Relaxed structures: GaAl2As3

Biaxial strain was applied to GaAl2As3 in the (110) plane. Positive strain is tensile. Indices refer to the conventional cell of the ordered crystal (I-4m2). On the cubic axes of the simpler crystal in which Al and Ga aren't told apart, (110) is of the type {100}. The atoms and the rest of the lattice relaxed, so that the only stress is the imposed one.

GaAl2As3 (I-4m2), -2.4% biaxial strain in the (110) plane, relaxed in r2SCAN (VASP):
{"group": "F222", "cell": {"a": 5.543, "b": 5.802, "c": 16.586}, "sites": [["Al", "8g", 0, 0, 0.3334], ["As", "4c", 0.25, 0.25, 0.25], ["As", "8h", 0.25, 0.25, 0.5837], ["Ga", "4a", 0, 0, 0]]}

GaAl2As3 (I-4m2), -2.4% biaxial strain in the (110) plane, relaxed in PBEsol (VASP):
{"group": "F222", "cell": {"a": 5.546, "b": 5.812, "c": 16.579}, "sites": [["Al", "8g", 0, 0, 0.3335], ["As", "4c", 0.25, 0.25, 0.25], ["As", "8h", 0.25, 0.25, 0.5834], ["Ga", "4a", 0, 0, 0]]}

GaAl2As3 (I-4m2), -2.4% biaxial strain in the (110) plane, relaxed in LDA (GPAW):
{"group": "F222", "cell": {"a": 5.507, "b": 5.773, "c": 16.457}, "sites": [["Al", "8g", 0, 0, 0.3333], ["As", "4c", 0.25, 0.25, 0.25], ["As", "8h", 0.25, 0.25, 0.5838], ["Ga", "4a", 0, 0, 0]]}

GaAl2As3 (I-4m2), -1.2% biaxial strain in the (110) plane, relaxed in r2SCAN (VASP):
{"group": "F222", "cell": {"a": 5.611, "b": 5.741, "c": 16.79}, "sites": [["Al", "8g", 0, 0, 0.3334], ["As", "4c", 0.25, 0.25, 0.25], ["As", "8h", 0.25, 0.25, 0.5836], ["Ga", "4a", 0, 0, 0]]}

GaAl2As3 (I-4m2), -1.2% biaxial strain in the (110) plane, relaxed in PBEsol (VASP):
{"group": "F222", "cell": {"a": 5.614, "b": 5.748, "c": 16.783}, "sites": [["Al", "8g", 0, 0, 0.3335], ["As", "4c", 0.25, 0.25, 0.25], ["As", "8h", 0.25, 0.25, 0.5833], ["Ga", "4a", 0, 0, 0]]}

GaAl2As3 (I-4m2), -1.2% biaxial strain in the (110) plane, relaxed in LDA (GPAW):
{"group": "F222", "cell": {"a": 5.575, "b": 5.709, "c": 16.66}, "sites": [["Al", "8g", 0, 0, 0.3334], ["As", "4c", 0.25, 0.25, 0.25], ["As", "8h", 0.25, 0.25, 0.5837], ["Ga", "4a", 0, 0, 0]]}

GaAl2As3 (I-4m2), +1.2% biaxial strain in the (110) plane, relaxed in r2SCAN (VASP):
{"group": "F222", "cell": {"a": 5.616, "b": 5.747, "c": 17.198}, "sites": [["Al", "8g", 0, 0, 0.3334], ["As", "4d", 0.25, 0.25, 0.75], ["As", "8h", 0.25, 0.25, 0.0835], ["Ga", "4a", 0, 0, 0]]}

GaAl2As3 (I-4m2), +1.2% biaxial strain in the (110) plane, relaxed in PBEsol (VASP):
{"group": "F222", "cell": {"a": 5.615, "b": 5.75, "c": 17.191}, "sites": [["Al", "8g", 0, 0, 0.3335], ["As", "4d", 0.25, 0.25, 0.75], ["As", "8h", 0.25, 0.25, 0.0832], ["Ga", "4a", 0, 0, 0]]}

GaAl2As3 (I-4m2), +1.2% biaxial strain in the (110) plane, relaxed in LDA (GPAW):
{"group": "F222", "cell": {"a": 5.575, "b": 5.71, "c": 17.064}, "sites": [["Al", "8g", 0, 0, 0.3334], ["As", "4d", 0.25, 0.25, 0.75], ["As", "8h", 0.25, 0.25, 0.0836], ["Ga", "4a", 0, 0, 0]]}

GaAl2As3 (I-4m2), +2.4% biaxial strain in the (110) plane, relaxed in r2SCAN (VASP):
{"group": "F222", "cell": {"a": 5.551, "b": 5.815, "c": 17.402}, "sites": [["Al", "8g", 0, 0, 0.3334], ["As", "4d", 0.25, 0.25, 0.75], ["As", "8h", 0.25, 0.25, 0.0835], ["Ga", "4a", 0, 0, 0]]}

GaAl2As3 (I-4m2), +2.4% biaxial strain in the (110) plane, relaxed in PBEsol (VASP):
{"group": "F222", "cell": {"a": 5.546, "b": 5.819, "c": 17.394}, "sites": [["Al", "8g", 0, 0, 0.3335], ["As", "4d", 0.25, 0.25, 0.75], ["As", "8h", 0.25, 0.25, 0.0832], ["Ga", "4a", 0, 0, 0]]}

GaAl2As3 (I-4m2), +2.4% biaxial strain in the (110) plane, relaxed in LDA (GPAW):
{"group": "F222", "cell": {"a": 5.505, "b": 5.778, "c": 17.267}, "sites": [["Al", "8g", 0, 0, 0.3334], ["As", "4d", 0.25, 0.25, 0.75], ["As", "8h", 0.25, 0.25, 0.0835], ["Ga", "4a", 0, 0, 0]]}

GaAl2As3 (I-4m2), +2.4% biaxial strain in the (110) plane, other dimensions held, relaxed in r2SCAN (VASP):
{"group": "F222", "cell": {"a": 5.679, "b": 5.815, "c": 17.402}, "sites": [["Al", "8g", 0, 0, 0.3334], ["As", "4d", 0.25, 0.25, 0.75], ["As", "8h", 0.25, 0.25, 0.0836], ["Ga", "4a", 0, 0, 0]]}

GaAl2As3 (I-4m2), +2.4% biaxial strain in the (110) plane, other dimensions held, relaxed in PBEsol (VASP):
{"group": "F222", "cell": {"a": 5.682, "b": 5.819, "c": 17.394}, "sites": [["Al", "8g", 0, 0, 0.3335], ["As", "4d", 0.25, 0.25, 0.75], ["As", "8h", 0.25, 0.25, 0.0833], ["Ga", "4a", 0, 0, 0]]}

GaAl2As3 (I-4m2), +2.4% biaxial strain in the (110) plane, other dimensions held, relaxed in LDA (GPAW):
{"group": "F222", "cell": {"a": 5.642, "b": 5.778, "c": 17.267}, "sites": [["Al", "8g", 0, 0, 0.3334], ["As", "4d", 0.25, 0.25, 0.75], ["As", "8h", 0.25, 0.25, 0.0835], ["Ga", "4a", 0, 0, 0]]}
